Relaxed structures: SrSiO3

One point defect at a time was put into SrSiO3: O vacancy; O interstitial. The perfect cell has 40 atoms. Its lattice was held, and the atoms relaxed.

A neutral O interstitial in SrSiO3 (Pm-3m), 40-atom cell, relaxed in r2SCAN (VASP):
{"group": "P2/m", "cell": {"a": 7.325, "b": 7.325, "c": 7.325, "beta": 90.0}, "sites": [["O", "1a", 0, 0, 0], ["O", "1b", 0, 0.5, 0], ["O", "1d", 0.5, 0, 0], ["O", "1e", 0.5, 0.5, 0], ["O", "1f", 0, 0.5, 0.5], ["O", "1g", 0.5, 0, 0.5], ["O", "1h", 0.5, 0.5, 0.5], ["O", "2m", 0.0761, 0, 0.4412], ["O", "2m", 0.2424, 0, 0.7518], ["O", "2m", 0.2616, 0, 0.2242], ["O", "2n", 0.2519, 0.5, 0.7501], ["O", "2n", 0.2537, 0.5, 0.249], ["O", "4o", 0.0001, 0.2549, 0.7577], ["O", "4o", 0.4969, 0.251, 0.7501], ["Si", "2m", 0.0011, 0, 0.2261], ["Si", "2m", 0.4989, 0, 0.2457], ["Si", "2n", 0.0001, 0.5, 0.754], ["Si", "2n", 0.4991, 0.5, 0.7509], ["Sr", "4o", 0.2542, 0.2548, 0.9991], ["Sr", "4o", 0.2557, 0.2584, 0.5]]}

A neutral O interstitial in SrSiO3 (Pm-3m), 40-atom cell, relaxed in PBEsol (VASP):
{"group": "P2/m", "cell": {"a": 7.316, "b": 7.316, "c": 7.316, "beta": 90.0}, "sites": [["O", "1a", 0, 0, 0], ["O", "1b", 0, 0.5, 0], ["O", "1d", 0.5, 0, 0], ["O", "1e", 0.5, 0.5, 0], ["O", "1f", 0, 0.5, 0.5], ["O", "1g", 0.5, 0, 0.5], ["O", "1h", 0.5, 0.5, 0.5], ["O", "2m", 0.0778, 0, 0.4427], ["O", "2m", 0.2435, 0, 0.7518], ["O", "2m", 0.2611, 0, 0.224], ["O", "2n", 0.2515, 0.5, 0.75], ["O", "2n", 0.253, 0.5, 0.249], ["O", "4o", 0.0004, 0.2541, 0.7573], ["O", "4o", 0.497, 0.2513, 0.75], ["Si", "2m", 0.0022, 0, 0.2267], ["Si", "2m", 0.4999, 0, 0.7538], ["Si", "2n", 0, 0.5, 0.7537], ["Si", "2n", 0.4991, 0.5, 0.751], ["Sr", "4o", 0.2541, 0.2546, 0.9991], ["Sr", "4o", 0.256, 0.2588, 0.5]]}
